Relaxed structures: Ga2O3

In Ga2O3, a fraction x of the Ga atoms was replaced by Y. Every composition used one cell of 10 atoms with 4 of these sites, and the atoms and the lattice relaxed.

Ga2O3 (R-3c), relaxed in LDA (GPAW):
{"group": "R-3c", "cell": {"a": 5.003, "c": 13.424}, "sites": [["Ga", "12c", 0, 0, 0.1453], ["O", "18e", 0, 0.3007, 0.75]]}

YGa3O6 (R3), relaxed in r2SCAN (VASP):
{"group": "R3", "cell": {"a": 5.197, "c": 13.716}, "sites": [["Ga", "3a", 0, 0, 0.15], ["Ga", "3a", 0, 0, 0.6428], ["Ga", "3a", 0, 0, 0.8526], ["O", "9b", 0.0118, 0.3204, 0.2442], ["O", "9b", 0.0246, 0.6117, 0.4166], ["Y", "3a", 0, 0, 0.3723]]}

YGaO3 (R3c), relaxed in LDA (GPAW):
{"group": "R3c", "cell": {"a": 5.372, "c": 13.293}, "sites": [["Ga", "6a", 0, 0, 0.1466], ["O", "18b", 0.0162, 0.408, 0.4095], ["Y", "6a", 0, 0, 0.375]]}
